Crystal record: TiMnCrS6 (Cm)

TiMnCrS6 was derived from TiMn2S6 (C2/m) by replacing 50% of the Mn by Cr in an ordered pattern.

Structure relaxed by r2SCAN+rVV10 in our DFT code. Also run on that structure: the hybrid HSE06 (our DFT code). Relaxed separately: rVV10 (our DFT code).

Computing times, on virtual CPUs of a shared AMD EPYC server
Method | k-points | One run
r2SCAN+rVV10 (our DFT code) | 9×5×9 | 2.9 min on 2 CPUs
rVV10 (our DFT code) | 9×5×9 | 3.4 min on 1 CPU
OFR2 (VASP) | 9×5×9 | not given
r2SCAN+rVV10 (VASP) | 9×5×9 | not given
HISS (our DFT code) | 5×3×5 | 2.4 min on 2 CPUs
HSE06 (our DFT code) | 9×5×9 | 1.8 min on 16 CPUs
PBEsol+DMFT (w2dynamics) | 10×6×10 | not given
One run is the wall time to compute the 9-atom cell from scratch, at fixed geometry with those k-points, plus any analysis of its bands, orbitals and charges, which differs between methods. DMFT's k-points and times are for primitive cells, which can have fewer atoms, and one run covers its bands and all the iterations of its loop.

The formation energy's elemental references include antiferromagnetic fcc Mn and the S8 molecule. HSE06 tends to make a metal's bands too wide and its moments too large, so a GGA is often nearer to measurement. The density of states is a broadened average over interpolated bands, and can be 20% or more from the value at the Fermi level itself. Bulk TiMnCrS6 was computed with parallel spins. At its relaxed geometry under rVV10, the lower of two antiparallel starts ends within 15 meV per magnetic atom, so the true order is left open.

Property | r2SCAN+rVV10 | HSE06 | rVV10
Formation energy (eV/atom) | −1.100 | n/a | −0.932
Spin moment per atom (μB) | 0.58 | 0.58 | 0.57
Volume per atom (Å³) | 18.69 | n/a | 18.96
Bulk modulus (GPa) | n/a | n/a | 42
Density of states within 0.4 eV of E_F (states/eV per atom) | 0.33 | 0.21 | 0.41
Shear modulus (GPa) | n/a | n/a | 14

It has no band gap in r2SCAN+rVV10. It has none in HSE06 either. Dynamical mean-field theory (PBEsol+DMFT in w2dynamics; U = 4.5 eV and J = 0.7 eV on Cr d; U = 6 eV and J = 0.76 eV on Mn d; U = 3.7 eV and J = 0.57 eV on Ti d; a static U of 3 eV on S p) describes the paramagnet at 600 K. Such results depend on U and J, and some true Mott insulators stay metals. The paramagnet is a bad metal, in which d electrons of Cr and Mn scatter too strongly to form quasiparticles, so it has no mass enhancement. It has unscreened d moments of up to 2.9 μB.

At 0 K, r2SCAN+rVV10 finds no imaginary vibration at the zone centre.

The crystal is monoclinic (Cm). Its primitive cell in POSCAR format:
TiMnCrS6
1.0
0 3.3667 0
-2.4022 0 6.5723
7.4366 -1.6833 0.4471
S Ti Cr Mn
6 1 1 1
Direct
0.1677 0.1004 0.3354
0.8307 0.9088 0.6613
0.1707 0.5648 0.3414
0.8289 0.4321 0.6579
0.5018 0.7523 0.0036
0.5016 0.2446 0.0031
0.9957 0.9931 0.9915
0.3366 0.6732 0.6733
0.6663 0.3308 0.3326